Relaxed structures: AuCu6Sn5

In AuCu6Sn5, one Sn atom in 10 (site 4 of 5) was replaced by Ge or In. All runs used one cell of 24 atoms, in which the atoms and the lattice relaxed.

AuCu6Sn5 (Pm), relaxed in r2SCAN:
{"group": "Pm", "cell": {"a": 4.113, "b": 5.034, "c": 10.716, "beta": 100.17}, "sites": [["Au", "1a", 0.203, 0, 0.4413], ["Cu", "2c", 0.3459, 0.2498, 0.6627], ["Cu", "2c", 0.6544, 0.2485, 0.3366], ["Cu", "2c", 0.9989, 0.2495, 0.0003], ["Sn", "1a", 0.5509, 0, 0.1137], ["Sn", "1a", 0.8956, 0, 0.7732], ["Sn", "1b", 0.1057, 0.5, 0.2285], ["Sn", "1b", 0.448, 0.5, 0.8891], ["Sn", "1b", 0.7981, 0.5, 0.555]]}

AuCu6Sn5 (Pm), relaxed in PBEsol:
{"group": "Pm", "cell": {"a": 4.094, "b": 4.993, "c": 10.566, "beta": 97.91}, "sites": [["Au", "1a", 0.1589, 0, 0.4435], ["Cu", "2c", 0.3828, 0.2494, 0.6603], ["Cu", "2c", 0.619, 0.248, 0.3388], ["Cu", "2c", 0.9963, 0.25, 0.0007], ["Sn", "1a", 0.5368, 0, 0.1145], ["Sn", "1a", 0.9198, 0, 0.7735], ["Sn", "1b", 0.0839, 0.5, 0.2302], ["Sn", "1b", 0.4565, 0.5, 0.8873], ["Sn", "1b", 0.848, 0.5, 0.5515]]}

Ge substituting for Sn (site 4 of 5) in AuCu6Sn5 (Pm), 1 in 10, relaxed in r2SCAN:
24
Lattice="5.1513 3.9878 -0.4066 -5.1513 3.9878 -0.4066 0 -2.9586 10.5504" pbc="T T T"
Cu -3.883 3.991 -0.355
Cu -1.268 3.991 -0.355
Sn -2.576 2.12 1.109
Sn 2.576 2.133 1.109
Sn 0.074 4.227 1.893
Sn -0.074 0.239 2.3
Cu 1.271 2.341 3.5
Cu 3.881 2.341 3.5
Cu -3.878 2.406 3.492
Cu -1.273 2.406 3.492
Ge -2.576 4.452 4.117
Sn 2.576 4.486 4.461
Au -0.154 4.526 4.935
Au 0.154 0.538 5.342
Cu -3.854 2.576 6.298
Cu -1.297 2.576 6.298
Cu 1.297 2.725 6.283
Cu 3.854 2.725 6.283
Sn 2.576 0.782 7.733
Sn -2.576 0.802 7.931
Sn -0.001 2.887 8.639
Sn 0.001 -1.1 9.046
Cu 1.309 1.023 10.102
Cu 3.843 1.023 10.102

In substituting for Sn (site 4 of 5) in AuCu6Sn5 (Pm), 1 in 10, relaxed in r2SCAN:
24
Lattice="5.0193 4.0952 -0.0891 -5.0193 4.0952 -0.0891 0 -2.2518 10.6547" pbc="T T T"
Cu 1.252 4.081 -0.081
Cu 3.767 4.081 -0.081
Sn -2.51 2.067 1.161
Sn 2.51 2.06 1.152
Sn -0.04 4.151 2.298
Sn 0.04 0.056 2.387
Cu -1.25 6.26 3.43
Cu -1.252 2.117 3.539
Cu 1.25 2.165 3.519
Cu 1.252 6.212 3.45
In -2.51 4.244 4.664
Sn 2.51 4.219 4.658
Au -0.025 5.829 5.762
Au 0.025 1.734 5.851
Cu 1.244 3.813 6.939
Cu -1.244 -0.282 7.029
Cu -1.245 3.799 6.964
Cu 1.245 -0.296 7.053
Sn -2.51 1.794 8.153
Sn 2.51 1.798 8.151
Sn 0.012 3.85 9.308
Sn -0.012 -0.245 9.398
Cu -3.763 1.831 10.551
Cu -1.257 1.831 10.551

In substituting for Sn (site 4 of 5) in AuCu6Sn5 (Pm), 1 in 10, relaxed in PBEsol:
24
Lattice="5.0324 4.1078 -0.2072 -5.0324 4.1078 -0.2072 0 -2.5709 10.4177" pbc="T T T"
Cu 1.26 4.09 -0.207
Cu 3.773 4.09 -0.207
Sn -2.516 2.098 1.085
Sn 2.516 2.093 1.074
Sn -0.027 4.214 2.149
Sn 0.027 0.106 2.356
Cu 1.243 2.252 3.43
Cu 3.79 2.252 3.43
Cu -3.783 2.223 3.457
Cu -1.25 2.223 3.457
Sn 2.516 4.341 4.416
In -2.516 4.366 4.405
Au -0.021 5.441 5.421
Au 0.021 1.334 5.628
Cu -3.778 3.406 6.567
Cu -1.254 3.406 6.567
Cu 1.252 3.427 6.567
Cu 3.78 3.427 6.567
Sn -2.516 1.444 7.831
Sn 2.516 1.437 7.808
Sn 0.005 3.515 8.919
Sn -0.005 -0.593 9.126
Cu -3.773 1.518 10.201
Cu -1.259 1.518 10.201
